Tetragonal PrTeF from first principles

PrTeF was derived from PrSF (P4/nmm) by replacing S by Te.

How was it computed?
Structure relaxed by PBEsol in our DFT code. Relaxed separately: the hybrid HSE06 (our DFT code) and the machine-learned potential SevenNet-l3i5.

Computing times, on virtual CPUs of a shared Intel Xeon server
Method | k-points | One run
PBEsol (our DFT code) | 7×7×4 | 78 s on 4 CPUs
B1WC (VASP) | 4×4×2 | not given
HSE06 (our DFT code) | 7×7×4 | 3.2 min on 16 CPUs
SevenNet-l3i5 | n/a | under 1 s on 1 CPU
One run is the wall time to compute the 6-atom cell from scratch, at fixed geometry with those k-points, plus any analysis of its bands, orbitals and charges, which differs between methods.

Spin-orbit coupling is left out of the properties listed below, though the crystal holds Te. PBEsol: Without U the 4f levels lie too near the Fermi level. HSE06: An open 4f shell can settle in one of several states, which need not be the lowest. Bulk PrTeF was computed with parallel spins. At its relaxed geometry under PBEsol, the lower of two antiparallel starts ends within 15 meV per magnetic atom, so the true order is left open.

Where are the atoms?
The crystal is tetragonal, P4/nmm (No. 129, origin choice 1), with a = 4.141 Å, c = 7.570 Å. Its sites are F 2a (0, 0, 0); Te 2c (0, 1/2, 0.361); Pr 2c (1/2, 0, 0.195).

What does the calculation predict?
Property | PBEsol | HSE06 | SevenNet-l3i5
Band gap (eV) | 0.00 | 0.98 | n/a
Formation energy (eV/atom) | −2.548 | n/a | −2.629
Spin moment per atom (μB) | 0.67 | 0.67 | n/a
Volume per atom (Å³) | 21.64 | 22.49 | 23.10
Bulk modulus (GPa) | n/a | n/a | 74
Harmonic-mean electron mass (m_e) | n/a | 0.351 | n/a

It has no band gap in PBEsol. r2SCAN in our DFT code has no result, as its relaxation didn't settle in 14 steps.

What is known of its stability?
At 0 K, SevenNet-l3i5 finds no imaginary vibration in a supercell of 24 atoms.